Relaxed structures from a DFT study of interstitial Si in HfO2 (P42/nmc)

They can include metastable forms and reference structures, such as a clean host or a free molecule. Learned potentials proposed many of the starting structures, and made any amorphous part.

A periodic cell (Hf20O40Si, charge +3, net moment 1 μB), relaxed in DD-RSH-CAM:
61
Lattice="3.5764 7.1528 -5.2019 3.5764 7.1528 5.2019 7.1528 -3.5764 -5.2019" pbc="T T T"
O 9.686 2.571 -7.851
O 8.042 4.57 -7.545
Hf 6.243 4.529 -6.447
Hf 9.766 4.502 -6.449
O 6.336 6.635 -5.716
O 6.266 2.626 -5.366
O 9.811 2.713 -5.362
O 9.808 6.296 -5.324
O 13.511 9.899 -5.214
O 7.939 4.488 -4.954
O 11.669 8.052 -4.955
O 8.134 0.853 -4.95
O 4.68 4.569 -4.907
O 4.554 7.983 -4.696
O 7.938 8.078 -4.704
Si 6.246 8.028 -4.54
Hf 4.568 2.655 -4.024
Hf 8.036 2.673 -3.938
Hf 11.538 6.29 -3.898
Hf 11.613 9.817 -3.863
Hf 7.866 -0.859 -3.844
Hf 8.212 6.197 -3.84
Hf 4.261 6.174 -3.673
Hf 8.234 9.885 -3.676
O 6.267 6.774 -3.295
O 6.23 9.282 -3.294
O 2.707 2.691 -3.077
O 6.327 2.652 -2.772
O 9.745 2.681 -2.768
O 6.222 -0.907 -2.724
O 9.854 6.233 -2.72
O 9.96 9.912 -2.651
O 8.167 0.628 -2.371
O 4.613 0.935 -2.45
O 7.914 4.691 -2.377
O 4.505 4.498 -2.312
O 11.608 7.912 -2.338
O 7.994 11.568 -2.317
O 4.339 7.937 -2.219
O 8.162 8.111 -2.229
Hf 2.676 0.879 -2.009
Hf 6.402 0.929 -1.331
Hf 9.678 4.402 -1.329
Hf 6.25 8.028 -1.303
Hf 6.272 4.26 -1.199
Hf 2.678 4.384 -1.243
Hf 9.882 7.984 -1.243
Hf 6.229 11.797 -1.196
O 2.574 2.275 -0.512
O 6.083 6.142 -0.501
O 6.436 9.915 -0.502
O 9.848 6.186 -0.125
O 6.138 2.583 -0.012
O 7.987 4.428 0.243
O 4.239 4.34 0.296
O 7.931 7.962 0.274
O 4.586 8.097 0.282
Hf 4.351 6.251 1.187
Hf 8.115 6.191 1.298
O 6.218 6.218 2.125
O 4.312 7.97 2.757

A periodic cell (Hf20O40Si, charge +2), relaxed in DD-RSH-CAM:
61
Lattice="3.5764 7.1528 -5.2019 3.5764 7.1528 5.2019 7.1528 -3.5764 -5.2019" pbc="T T T"
O 9.824 2.529 -8.23
O 8.088 4.26 -7.557
Hf 6.317 4.532 -6.582
Hf 9.837 4.361 -6.471
O 10.176 2.532 -5.714
O 9.942 6.199 -5.584
O 6.149 6.257 -5.366
O 6.099 2.818 -5.339
O 8.032 1.205 -5.231
O 8.083 7.87 -5.082
O 8.106 4.459 -5.03
O 11.575 8.018 -5.007
O 4.165 4.467 -4.774
Hf 11.564 6.229 -4.029
Hf 11.614 9.87 -3.994
Hf 4.404 2.651 -3.867
Hf 7.804 2.84 -3.864
Hf 8.045 6.197 -3.871
Hf 8.271 9.52 -3.938
Hf 4.572 6.177 -3.847
Si 7.668 -1.554 -3.692
O 9.708 2.367 -3.234
O 6.224 -1.168 -2.976
O 9.836 5.904 -3.009
O 2.607 2.591 -2.866
O 6.167 2.625 -2.768
O 6.287 6.191 -2.775
O 6.649 9.834 -2.651
O 9.81 9.87 -2.74
O 4.523 0.831 -2.452
O 8.153 7.866 -2.453
O 11.461 7.944 -2.519
O 8.066 0.871 -2.39
O 7.983 4.362 -2.379
O 4.508 8.051 -2.411
O 4.496 4.405 -2.296
O 8.051 12.002 -2.059
Hf 2.571 4.49 -1.672
Hf 2.762 0.847 -1.39
Hf 6.339 0.85 -1.346
Hf 9.822 4.56 -1.319
Hf 6.31 8.048 -1.266
Hf 6.265 4.448 -1.246
Hf 9.842 8.188 -1.237
Hf 6.293 11.637 -1.11
O 2.778 2.676 -0.354
O 9.504 2.733 -0.44
O 9.661 6.339 -0.392
O 6.255 2.613 -0.212
O 6.193 6.227 -0.218
O 6.17 9.784 -0.209
O 7.923 4.504 0.232
O 4.493 7.99 0.247
O 7.975 8.089 0.157
O 0.492 0.807 0.384
O 4.414 4.287 0.63
Hf 2.214 3.913 1.211
Hf 8.046 6.301 1.18
Hf 4.524 6.222 1.348
O 6.39 6.215 2.374
O 4.468 7.792 2.956

A periodic cell (Hf20O40Si, charge +1, net moment 1 μB), relaxed in DD-RSH-CAM:
61
Lattice="3.5764 7.1528 -5.2019 3.5764 7.1528 5.2019 7.1528 -3.5764 -5.2019" pbc="T T T"
O 9.941 2.603 -8.051
O 8.155 4.518 -7.534
Hf 6.381 4.493 -6.484
Hf 9.946 4.532 -6.499
O 6.158 6.274 -5.571
O 6.079 2.72 -5.461
O 9.861 2.757 -5.455
O 13.289 9.885 -5.526
O 9.757 6.312 -5.396
O 7.994 1.068 -5.046
O 7.992 4.454 -4.95
O 11.607 8.104 -5.015
O 4.297 4.53 -4.857
O 7.508 -2.588 -4.753
O 7.92 8.209 -4.795
Hf 7.936 -0.699 -4.051
Hf 11.615 6.367 -3.956
Si 6.458 8.207 -4.021
Hf 11.817 9.874 -3.951
Hf 4.531 2.742 -3.875
Hf 8.138 2.727 -3.856
Hf 4.573 6.381 -3.935
Hf 8.076 6.124 -3.784
Hf 8.402 10.047 -3.825
O 6.367 9.67 -3.248
O 9.883 2.439 -2.923
O 6.223 5.665 -2.945
O 6.318 -0.883 -2.798
O 6.361 2.567 -2.837
O 9.872 6.267 -2.778
O 10.068 9.866 -2.786
O 8.143 0.751 -2.417
O 8.158 4.386 -2.354
O 11.701 8.012 -2.442
O 8.138 11.466 -2.284
O 4.542 0.814 -2.248
O 4.415 4.07 -2.192
O 4.57 7.915 -2.24
O 8.084 8.064 -2.232
Hf 2.648 0.913 -1.533
Hf 6.393 0.891 -1.357
Hf 9.944 8.155 -1.363
Hf 6.267 4.433 -1.32
Hf 2.699 4.545 -1.288
Hf 6.345 11.728 -1.278
Hf 9.84 4.634 -1.19
Hf 6.311 8.053 -1.12
O 2.247 2.689 -0.536
O 6.127 9.896 -0.438
O 6.117 6.211 -0.308
O 6.252 2.664 -0.193
O 9.757 6.479 -0.195
O 4.376 4.472 0.288
O 8.03 4.54 0.26
O 4.436 8.114 0.298
O 7.813 8.057 0.405
Hf 4.469 6.331 1.266
Hf 8.098 6.289 1.379
O 6.219 9.576 2.128
O 6.264 6.215 2.287
O 4.368 7.862 2.901

A periodic cell (Hf20O40Si), relaxed in DD-RSH-CAM:
61
Lattice="3.5764 7.1528 -5.2019 3.5764 7.1528 5.2019 7.1528 -3.5764 -5.2019" pbc="T T T"
O 9.966 2.585 -8.06
O 8.224 4.591 -7.544
Hf 6.449 4.48 -6.521
Hf 10.004 4.559 -6.495
O 6.104 6.256 -5.617
O 13.302 9.846 -5.585
O 9.852 2.766 -5.493
O 6.208 2.751 -5.389
O 9.762 6.322 -5.393
O 8.053 1.014 -5.028
O 8.021 4.46 -4.984
O 11.567 8.121 -4.995
O 4.213 4.451 -4.871
O 7.261 -2.608 -4.716
O 7.814 8.171 -4.695
Hf 4.499 6.362 -4.072
Hf 8.021 -0.849 -4.05
Hf 11.622 6.356 -3.967
Hf 11.849 9.88 -3.986
Hf 8.118 2.692 -3.888
Hf 4.545 2.728 -3.838
Hf 8.027 6.066 -3.801
Hf 8.433 9.997 -3.768
Si 6.41 8.146 -3.729
O 6.382 9.766 -3.193
O 6.102 5.457 -3.116
O 9.889 2.469 -2.958
O 6.358 -0.83 -2.797
O 6.365 2.55 -2.815
O 9.8 6.308 -2.781
O 10.176 9.957 -2.787
O 11.73 7.986 -2.458
O 8.162 0.799 -2.432
O 8.116 4.4 -2.369
O 4.604 8.032 -2.29
O 8.186 11.517 -2.29
O 4.558 0.809 -2.19
O 4.368 3.948 -2.138
O 8.235 8.541 -2.081
Hf 2.677 0.923 -1.472
Hf 6.44 0.886 -1.365
Hf 6.217 4.402 -1.354
Hf 2.688 4.54 -1.256
Hf 10.018 8.174 -1.328
Hf 6.363 11.685 -1.344
Hf 9.803 4.646 -1.234
Hf 6.385 8.083 -1.114
O 2.205 2.672 -0.571
O 5.982 9.911 -0.45
O 6.086 6.205 -0.429
O 6.209 2.645 -0.19
O 9.72 6.492 -0.228
O 8 4.534 0.237
O 4.358 4.454 0.318
O 4.406 8.088 0.31
O 7.831 8.067 0.435
Hf 4.492 6.304 1.266
Hf 8.163 6.285 1.386
O 6.22 9.497 2.096
O 6.299 6.24 2.234
O 4.374 7.873 2.952

A periodic cell (Hf20O40Si, charge -2), relaxed in DD-RSH-CAM:
61
Lattice="3.5764 7.1528 -5.2019 3.5764 7.1528 5.2019 7.1528 -3.5764 -5.2019" pbc="T T T"
O 9.777 2.421 -8.081
O 8.357 4.513 -7.621
Hf 6.495 4.524 -6.673
Hf 9.979 4.197 -6.389
O 7.935 -1.486 -5.814
O 9.951 6.157 -5.784
O 10.054 2.429 -5.469
O 6.001 2.849 -5.419
O 6.195 6.084 -5.293
O 7.933 1.158 -5.191
O 8.138 4.376 -5.047
O 11.588 7.971 -5.026
O 8.038 7.879 -4.921
O 4.025 4.388 -4.683
Si 7.546 -2.474 -4.382
Hf 11.622 6.246 -4.04
Hf 11.664 9.749 -4.035
Hf 8.414 -0.342 -3.89
Hf 8.025 6.125 -3.913
Hf 8.159 9.701 -3.931
Hf 4.434 2.599 -3.763
Hf 8.049 2.767 -3.769
Hf 4.67 5.954 -3.668
O 6.307 -0.157 -3.258
O 9.854 5.868 -3.166
O 9.875 2.765 -2.988
O 2.537 2.702 -2.809
O 6.238 2.696 -2.823
O 9.909 9.942 -2.779
O 6.42 6.092 -2.702
O 6.447 10.012 -2.747
O 11.369 7.936 -2.487
O 8.161 1.062 -2.353
O 8.002 4.335 -2.378
O 8.065 8.087 -2.413
O 4.343 1.151 -2.169
O 4.542 7.602 -2.167
O 4.452 4.405 -2.136
O 8.144 11.889 -2.068
Hf 2.451 4.413 -1.488
Hf 9.877 4.468 -1.497
Hf 6.242 0.831 -1.436
Hf 6.332 7.969 -1.236
Hf 9.733 8.211 -1.215
Hf 6.351 11.604 -1.193
Hf 2.595 0.971 -1.076
Hf 6.259 4.396 -1.117
O 9.152 6.314 -0.724
O 9.495 2.68 -0.446
O 6.095 9.737 -0.285
O 6.229 2.506 -0.231
O 6.268 6.275 -0.194
O 2.977 2.889 -0.117
O 7.804 4.367 0.281
O 4.434 7.963 0.34
O 7.931 8.106 0.306
O 4.92 4.391 0.569
Hf 8.226 6.145 1.143
Hf 4.64 6.197 1.412
O 6.529 6.141 2.364
O 4.625 7.64 2.938

A periodic cell (Hf20O40Si, charge +3, net moment 1 μB), relaxed in DD-RSH-CAM:
61
Lattice="3.5764 7.1528 -5.2019 3.5764 7.1528 5.2019 7.1528 -3.5764 -5.2019" pbc="T T T"
O 9.765 2.64 -7.923
O 8.022 4.467 -7.539
Hf 6.23 4.505 -6.497
Hf 9.794 4.468 -6.454
O 6.195 6.331 -5.649
O 6.262 2.699 -5.373
O 9.809 2.659 -5.362
O 9.819 6.302 -5.358
O 13.481 9.921 -5.317
O 11.671 8.113 -4.971
O 8.024 0.887 -4.939
O 4.427 4.439 -4.946
O 8.027 4.489 -4.939
O 7.901 8.02 -4.775
Si 6.237 7.984 -4.465
Hf 8.04 2.691 -3.976
Hf 11.675 6.297 -3.984
Hf 4.614 2.621 -3.9
Hf 7.849 -0.833 -3.845
Hf 4.281 6.133 -3.814
Hf 8.267 6.188 -3.804
Hf 11.609 9.822 -3.784
Hf 8.201 9.916 -3.83
O 6.25 6.745 -3.28
O 6.252 9.265 -3.299
O 2.738 2.727 -3.029
O 6.158 -0.908 -2.775
O 9.958 6.219 -2.765
O 6.38 2.654 -2.735
O 9.699 2.678 -2.731
O 9.869 9.842 -2.728
O 4.582 0.944 -2.397
O 4.564 4.566 -2.353
O 7.933 11.491 -2.36
O 8.134 0.645 -2.343
O 7.96 4.672 -2.335
O 8.145 7.982 -2.255
O 11.63 8.024 -2.346
O 4.369 8.014 -2.233
Hf 2.678 0.895 -1.74
Hf 6.344 0.838 -1.349
Hf 2.692 4.436 -1.289
Hf 9.755 4.485 -1.331
Hf 6.252 8.023 -1.335
Hf 9.871 8.033 -1.252
Hf 6.241 4.328 -1.165
Hf 6.263 11.736 -1.167
O 2.638 2.617 -0.465
O 6.172 9.842 -0.464
O 6.314 6.214 -0.444
O 9.844 6.194 -0.161
O 6.157 2.557 -0.125
O 7.976 4.38 0.241
O 4.475 4.462 0.254
O 4.469 8.034 0.295
O 8.034 8.033 0.278
O 0.992 0.874 0.457
Hf 7.996 6.199 1.233
Hf 4.321 6.289 1.311
O 6.198 6.175 2.188
O 4.356 7.932 2.824

A periodic cell (Hf20O40Si, charge +2), relaxed in DD-RSH-CAM:
61
Lattice="3.5764 7.1528 -5.2019 3.5764 7.1528 5.2019 7.1528 -3.5764 -5.2019" pbc="T T T"
O 9.906 2.626 -7.993
Hf 11.554 6.336 -7.698
O 8.143 4.494 -7.564
Hf 9.805 4.134 -6.377
Hf 6.393 4.361 -6.447
O 10.142 6.127 -5.878
O 6.268 2.644 -5.351
O 6.327 6.128 -5.372
O 13.379 9.685 -5.362
O 9.776 2.441 -5.347
O 4.454 4.371 -5.039
Si 7.955 -1.008 -4.936
O 7.861 0.771 -4.9
O 8.179 4.38 -4.946
O 8.091 7.999 -4.89
O 11.297 8.03 -4.791
Hf 11.579 6.147 -4.081
Hf 8.085 2.477 -3.854
Hf 4.488 6.178 -3.906
Hf 8.004 6.165 -3.868
Hf 11.663 9.731 -3.886
Hf 4.563 2.626 -3.822
Hf 8.143 9.795 -3.815
O 9.808 6.427 -3.098
O 6.339 10.243 -3.063
O 6.04 -0.298 -2.952
O 9.93 2.6 -2.796
O 6.314 2.663 -2.76
O 6.301 6.272 -2.769
O 9.878 9.847 -2.748
O 4.594 4.467 -2.446
O 8.099 4.461 -2.39
O 8.27 11.686 -2.401
O 4.474 7.883 -2.307
O 7.987 8.186 -2.268
O 11.649 8.246 -2.242
O 8.087 1.167 -2.057
O 4.271 1.407 -2.124
Hf 2.781 4.376 -1.482
Hf 9.886 8.1 -1.372
Hf 2.569 0.675 -1.348
Hf 9.853 4.226 -1.343
Hf 6.332 4.372 -1.346
Hf 6.523 11.626 -1.346
Hf 6.099 1.032 -1.172
Hf 6.312 7.79 -1.177
O 5.826 9.767 -0.692
O 2.21 2.6 -0.641
O 10.056 6.16 -0.573
O 6.274 6.038 -0.15
O 6.277 2.787 -0.111
O 0.865 0.686 0.04
O 4.35 4.308 0.149
O 8.249 4.431 0.218
O 4.459 7.815 0.217
O 7.869 8 0.317
Hf 4.507 6.068 1.253
Hf 8.049 6.132 1.292
O 6.221 10.204 1.933
O 6.351 6.335 2.379
O 4.462 8.095 2.723

A periodic cell (Hf20O40Si, charge +1, net moment 1 μB), relaxed in DD-RSH-CAM:
61
Lattice="3.5764 7.1528 -5.2019 3.5764 7.1528 5.2019 7.1528 -3.5764 -5.2019" pbc="T T T"
O 9.802 2.531 -8.034
O 8.202 4.426 -7.645
Hf 6.401 4.534 -6.616
Hf 9.873 4.198 -6.379
O 10.128 6.142 -5.791
O 9.963 2.343 -5.492
O 13.296 9.892 -5.463
O 6.055 2.886 -5.356
O 6.122 6.237 -5.34
O 7.876 1.088 -5.21
O 8.116 4.456 -5.098
O 8.138 7.757 -5.089
O 11.626 8.038 -5.016
O 4.058 4.448 -4.639
Hf 11.517 6.203 -4.091
Hf 4.392 6.297 -3.982
Hf 8.252 9.476 -3.984
Hf 11.62 9.836 -3.981
Hf 7.859 2.778 -3.897
Hf 4.427 2.644 -3.805
Hf 7.87 6.135 -3.817
Si 7.776 -1.391 -3.698
O 6.327 -0.783 -3.187
O 9.763 5.767 -3.199
O 9.782 2.702 -3.036
O 2.56 2.542 -2.869
O 6.206 2.572 -2.806
O 6.078 6.233 -2.775
O 9.843 9.883 -2.738
O 11.375 7.842 -2.551
O 6.749 9.898 -2.604
O 8.106 7.824 -2.499
O 4.505 0.884 -2.432
O 8.184 1.011 -2.38
O 7.851 4.413 -2.401
O 4.429 8.147 -2.445
O 4.423 4.216 -2.151
O 8.096 12.067 -1.957
Hf 2.473 4.322 -1.636
Hf 6.368 0.798 -1.451
Hf 9.788 4.467 -1.459
Hf 2.799 0.856 -1.353
Hf 6.305 8.027 -1.31
Hf 6.173 4.414 -1.186
Hf 9.784 8.193 -1.202
Hf 6.317 11.574 -1.082
O 9.485 6.271 -0.606
O 2.936 2.647 -0.29
O 6.248 2.549 -0.223
O 6.255 6.24 -0.219
O 6.088 9.721 -0.221
O 7.988 8.108 0.144
O 7.901 4.419 0.211
O 4.432 7.882 0.215
O 0.546 0.998 0.329
O 4.59 4.333 0.71
Hf 8.089 6.242 1.114
Hf 2.375 4.114 1.205
Hf 4.593 6.254 1.467
O 6.442 6.243 2.39
O 4.525 7.848 2.965

A periodic cell (Hf20O40Si), relaxed in DD-RSH-CAM:
61
Lattice="3.5764 7.1528 -5.2019 3.5764 7.1528 5.2019 7.1528 -3.5764 -5.2019" pbc="T T T"
O 10.011 2.621 -7.993
Hf 11.578 6.37 -7.962
O 8.175 4.418 -7.552
O 8.168 1.151 -7.346
Hf 6.398 4.239 -6.486
Hf 9.824 4.141 -6.362
O 9.838 6.086 -5.598
O 9.799 2.418 -5.363
O 6.148 2.539 -5.38
O 6.504 6.025 -5.448
O 13.326 9.768 -5.366
Si 8.065 -0.971 -5.22
O 4.46 4.409 -5.032
O 8.139 4.217 -4.95
O 7.823 0.711 -4.776
O 8.09 7.96 -4.818
O 11.256 8.001 -4.72
Hf 11.649 6.123 -4.077
Hf 8.103 6.043 -3.968
Hf 4.576 6.173 -3.917
Hf 8.15 2.476 -3.775
Hf 4.602 2.654 -3.808
Hf 11.753 9.72 -3.847
Hf 8.159 9.789 -3.824
O 6.337 10.342 -3.146
O 9.878 6.326 -2.952
O 6.027 -0.424 -2.892
O 6.389 6.37 -2.864
O 9.97 2.613 -2.796
O 6.366 2.673 -2.782
O 9.927 9.83 -2.8
O 8.15 4.44 -2.421
O 4.702 4.48 -2.437
O 8.264 11.654 -2.378
O 4.469 7.979 -2.33
O 7.997 8.391 -2.182
O 4.345 1.381 -2.107
O 8.067 1.146 -2.032
Hf 2.91 4.39 -1.488
Hf 2.661 0.594 -1.36
Hf 9.926 7.978 -1.381
Hf 6.44 4.333 -1.281
Hf 9.951 4.623 -1.311
Hf 6.491 11.715 -1.335
Hf 6.338 7.855 -1.197
Hf 6.109 0.939 -1.118
O 5.722 9.832 -0.753
O 2.488 2.584 -0.594
O 8.948 6.373 -0.587
O 6.182 2.703 -0.164
O 6.193 6.074 -0.223
O 1.018 0.493 -0.072
O 4.416 4.344 0.171
O 4.406 7.837 0.194
O 8.013 4.337 0.282
O 7.485 8.133 0.522
Hf 8.018 6.16 1.194
Hf 4.534 6.082 1.26
O 6.256 10.3 1.934
O 6.334 6.28 2.36
O 4.575 8.127 2.672

A periodic cell (Hf20O40Si, charge -1, net moment 1 μB), relaxed in DD-RSH-CAM:
61
Lattice="3.5764 7.1528 -5.2019 3.5764 7.1528 5.2019 7.1528 -3.5764 -5.2019" pbc="T T T"
O 10.025 2.496 -8.063
O 8.29 4.534 -7.575
Hf 6.496 4.511 -6.551
Hf 10.033 4.648 -6.429
O 5.967 6.245 -5.682
O 13.375 9.868 -5.587
O 9.788 2.815 -5.519
O 6.231 2.779 -5.435
O 9.887 6.416 -5.384
O 8.068 1.043 -5.024
O 8.029 4.607 -4.979
O 11.652 8.199 -5.023
O 4.134 4.401 -4.825
O 7.755 8.179 -4.776
O 7.135 -2.579 -4.583
Hf 4.475 6.354 -4.132
Hf 8.003 -0.805 -4.027
Hf 8.14 2.798 -3.972
Hf 11.645 6.415 -4.016
Hf 11.924 9.932 -3.947
Hf 4.542 2.712 -3.812
Si 6.363 8.156 -3.807
Hf 8.428 9.993 -3.789
Hf 7.984 6.178 -3.564
O 6.052 5.386 -3.169
O 6.389 9.728 -3.212
O 9.858 2.386 -2.989
O 6.395 2.52 -2.874
O 6.345 -0.813 -2.756
O 10.192 9.974 -2.827
O 9.901 6.282 -2.725
O 11.755 8.025 -2.48
O 8.172 0.706 -2.406
O 8.173 4.287 -2.392
O 8.194 11.474 -2.258
O 4.561 0.804 -2.22
O 4.614 8.042 -2.246
O 8.286 8.45 -2.197
O 4.393 3.862 -2.069
Hf 2.677 0.93 -1.462
Hf 6.46 0.935 -1.383
Hf 6.293 4.451 -1.387
Hf 10.066 8.182 -1.351
Hf 6.351 11.666 -1.333
Hf 2.722 4.553 -1.23
Hf 9.81 4.691 -1.2
Hf 6.424 7.987 -1.164
O 2.121 2.673 -0.602
O 5.978 9.841 -0.494
O 5.869 6.187 -0.408
O 6.187 2.681 -0.217
O 9.769 6.546 -0.182
O 7.984 4.572 0.198
O 4.205 4.434 0.386
O 7.823 8.046 0.405
O 4.314 8.1 0.413
Hf 4.475 6.294 1.311
Hf 8.205 6.296 1.393
O 6.206 9.456 2.089
O 6.336 6.171 2.216
O 4.372 7.755 3.042

A periodic cell (Hf20O40Si, charge -2), relaxed in DD-RSH-CAM:
61
Lattice="3.5764 7.1528 -5.2019 3.5764 7.1528 5.2019 7.1528 -3.5764 -5.2019" pbc="T T T"
O 9.784 2.764 -8.094
O 8.079 4.777 -7.278
Hf 9.929 4.414 -6.605
Hf 6.261 4.59 -6.441
Hf 9.955 7.862 -6.36
O 10.165 2.719 -5.562
O 6.011 2.705 -5.484
O 6.298 6.421 -5.369
O 9.889 5.985 -5.321
O 8.043 1.216 -5.133
O 4.443 4.74 -5.129
O 11.811 7.777 -5.12
O 7.812 4.459 -4.764
O 7.339 -2.694 -4.724
O 9.291 7.983 -4.347
Hf 7.945 -0.741 -4.155
Hf 4.358 2.886 -4.181
Si 6.439 8.399 -4.244
Hf 11.743 9.662 -4.132
Hf 8.072 6.399 -3.853
Hf 8.431 9.842 -3.885
Hf 11.435 6.22 -3.799
Hf 4.688 6.473 -3.799
Hf 7.869 2.738 -3.738
Hf 4.537 -0.905 -3.629
O 6.334 9.973 -3.394
O 9.783 2.372 -3.115
O 2.684 2.578 -3.044
O 6.022 2.639 -2.869
O 6.395 -0.945 -2.74
O 10.131 10.003 -2.745
O 4.368 4.551 -2.605
O 6.425 6.059 -2.592
O 9.763 6.157 -2.605
O 11.646 8.055 -2.631
O 7.989 0.864 -2.47
O 8.155 11.587 -2.537
O 7.996 4.158 -2.161
O 4.623 7.915 -2.161
O 8.132 8.122 -2.071
O 4.538 0.634 -1.898
Hf 2.576 0.997 -1.56
Hf 6.283 11.655 -1.531
Hf 6.048 4.356 -1.422
Hf 2.652 4.55 -1.395
Hf 10.003 8.174 -1.398
Hf 9.664 4.621 -1.084
Hf 6.368 7.824 -1.042
O 1.707 2.795 -0.857
O 6.609 9.844 -0.654
O 9.523 2.622 -0.518
O 6.486 2.696 -0.276
O 4.299 4.057 -0.104
O 6.06 5.975 -0.118
O 9.69 6.563 -0.108
O 4.787 8.103 0.409
O 8.193 4.526 0.5
O 7.676 7.999 0.634
Hf 4.456 6.263 1.31
O 6.213 6.291 2.445
O 4.237 7.827 2.869

A periodic cell (Hf20O40Si, charge -3, net moment 1 μB), relaxed in DD-RSH-CAM:
61
Lattice="3.5764 7.1528 -5.2019 3.5764 7.1528 5.2019 7.1528 -3.5764 -5.2019" pbc="T T T"
O 9.757 2.417 -8.032
O 8.379 4.549 -7.63
Hf 6.523 4.522 -6.686
Hf 10.009 4.145 -6.399
O 7.961 -1.385 -5.865
O 9.985 6.118 -5.806
O 6.041 2.862 -5.369
O 6.294 6.057 -5.31
O 7.969 1.161 -5.168
O 8.194 4.314 -5.057
O 11.528 7.979 -5.01
O 8.114 7.846 -4.893
O 3.932 4.391 -4.689
Si 7.559 -2.56 -4.508
Hf 11.607 6.235 -4.065
Hf 11.678 9.756 -4.035
Hf 8.364 -0.403 -3.901
Hf 8.012 6.064 -3.931
Hf 8.168 9.682 -3.94
Hf 4.46 2.66 -3.718
Hf 8.003 2.74 -3.744
Hf 4.706 5.96 -3.694
O 6.303 -0.196 -3.255
O 9.84 5.884 -3.169
O 9.849 2.737 -2.987
O 2.54 2.711 -2.852
O 6.24 2.652 -2.765
O 9.931 9.959 -2.764
O 6.454 10.086 -2.815
O 6.463 6.202 -2.659
O 11.356 7.935 -2.475
O 8.133 1.031 -2.358
O 7.969 4.346 -2.396
O 8.08 8.193 -2.368
O 4.342 1.133 -2.154
O 4.46 4.378 -2.13
O 4.576 7.656 -2.148
O 8.156 11.918 -2.029
Hf 2.446 4.369 -1.481
Hf 9.867 4.486 -1.509
Hf 6.23 0.814 -1.403
Hf 6.348 7.957 -1.232
Hf 9.745 8.225 -1.204
Hf 6.33 11.614 -1.22
Hf 2.559 0.94 -1.078
Hf 6.252 4.408 -1.097
O 9.124 6.346 -0.726
O 9.4 2.681 -0.484
O 5.987 9.747 -0.376
O 2.995 5.946 -0.274
O 6.228 2.521 -0.226
O 6.266 6.28 -0.162
O 3.026 2.845 -0.147
O 7.801 4.391 0.296
O 7.906 8.157 0.341
O 4.409 7.94 0.361
O 4.95 4.383 0.6
Hf 8.194 6.177 1.156
Hf 4.607 6.184 1.415
O 6.512 6.155 2.38
O 4.602 7.67 2.905

A periodic cell (Hf20O40Si, charge -4), relaxed in DD-RSH-CAM:
61
Lattice="3.5764 7.1528 -5.2019 3.5764 7.1528 5.2019 7.1528 -3.5764 -5.2019" pbc="T T T"
O 9.663 2.885 -7.904
O 10.227 6.249 -7.889
O 8.224 5.079 -7.079
Hf 10.077 4.531 -6.578
Hf 6.325 4.564 -6.467
Hf 9.75 7.965 -5.992
O 5.773 6.314 -5.703
O 13.217 9.687 -5.391
O 6.337 -0.795 -5.291
O 9.886 2.872 -5.288
O 7.891 1.165 -5.056
O 9.698 6.079 -5.121
O 11.788 7.696 -5.062
O 7.577 4.322 -4.755
Hf 4.377 2.634 -4.294
Si 7.085 8.217 -4.292
Hf 8.228 -1.043 -4.171
Hf 4.405 6.202 -4.028
Hf 11.61 9.621 -4.007
Hf 11.557 6.133 -3.769
Hf 8.448 10.226 -3.8
Hf 7.985 2.638 -3.652
O 9.71 8.385 -3.693
Hf 4.788 -0.901 -3.641
Hf 8.133 5.971 -3.633
O 5.996 2.901 -3.142
O 6.108 5.865 -2.979
O 10.267 10.62 -2.938
O 9.8 2.748 -2.745
O 9.95 5.939 -2.597
O 4.055 4.488 -2.539
O 4.64 7.924 -2.464
O 11.727 8.02 -2.503
O 4.683 0.764 -2.133
O 7.751 1.354 -2.081
O 7.896 4.346 -2.136
O 8.107 7.135 -1.879
Hf 5.851 4.382 -1.567
Hf 2.72 0.903 -1.535
Hf 6.173 11.613 -1.465
Hf 9.916 7.891 -1.432
Hf 6.344 7.775 -1.321
Hf 2.539 4.716 -1.178
Hf 9.698 4.419 -1.096
O 1.974 2.776 -0.849
O 6.57 9.707 -0.849
O 9.35 9.698 -0.776
O 5.879 6.049 -0.369
O 6.343 2.817 -0.282
O 4.251 4.326 -0.013
O 4.598 8.152 0.133
O 7.899 11.62 0.086
O 0.442 0.771 0.27
O 7.82 7.852 0.426
O 8.338 4.505 0.53
Hf 4.51 6.342 1.335
O 2.523 3.567 1.912
O 6.293 9.463 1.968
O 6.375 6.349 2.191
O 4.537 4.668 2.74
O 4.457 7.867 2.752
